Relaxed structures: AgSi2As3

In AgSi2As3, a fraction x of the As atoms was replaced by Bi. Every composition used one cell of 12 atoms with 6 of these sites, and the atoms and the lattice relaxed.

Ag2Si4BiAs5 (P1), relaxed in PBEsol (VASP):
12
Lattice="3.4693 -6.1412 -0.03 3.437 6.1228 -0.0083 -2.1582 0.0172 6.6355" pbc="T T T"
As 3.498 2.918 2.413
Bi 3.66 -0.963 2.486
As -0.02 1.129 2.485
Si 2.341 -3.126 3.275
Si 2.157 1.111 3.273
Ag 2.806 5.048 3.507
As 2.391 -2.961 5.723
As 2.261 1.025 5.681
As -1.136 -1.106 5.948
Si 1.154 -1.005 6.453
Ag 1.202 -5.043 6.567
Si 1.241 3.011 6.588

AgSi2Bi2As (Cc), relaxed in PBEsol (VASP):
{"group": "Cc", "cell": {"a": 7.236, "b": 13.032, "c": 7.32, "beta": 108.06}, "sites": [["Ag", "4a", 0.0382, 0.126, 0.0218], ["As", "4a", 0.1148, 0.2757, 0.85], ["Bi", "4a", 0.1029, 0.0716, 0.3958], ["Bi", "4a", 0.1343, 0.4075, 0.3699], ["Si", "4a", 0.4689, 0.2525, 0.9979], ["Si", "4a", 0.4875, 0.0808, 0.48]]}

Ag2Si4Bi5As (P1), relaxed in PBEsol (VASP):
12
Lattice="3.8334 -6.5433 0.0877 3.7495 6.4948 0.075 -2.1755 0.0079 6.9926" pbc="T T T"
Si 3.678 -1.096 0.08
Si 3.774 2.877 0.154
Bi 0.351 1.518 2.37
Bi 4 -0.901 2.78
Bi 3.916 3.306 2.89
Ag 2.836 5.814 3.436
Si 2.773 -3.114 3.636
Si 2.546 1.137 3.794
Bi -0.942 -1.445 6.044
As 2.603 0.899 6.208
Bi 2.799 -3.408 6.336
Ag 5.031 0.681 6.844

AgSi2Bi3 (Cc), relaxed in PBEsol (VASP):
{"group": "Cc", "cell": {"a": 7.648, "b": 13.485, "c": 7.623, "beta": 107.81}, "sites": [["Ag", "4a", 0.494, 0.4205, 0.4983], ["Bi", "4a", 0.3752, 0.0782, 0.1304], ["Bi", "4a", 0.3809, 0.2474, 0.6241], ["Bi", "4a", 0.3823, 0.4063, 0.1227], ["Si", "4a", 0.003, 0.2583, 0.5035], ["Si", "4a", 0.018, 0.4174, 0.0055]]}
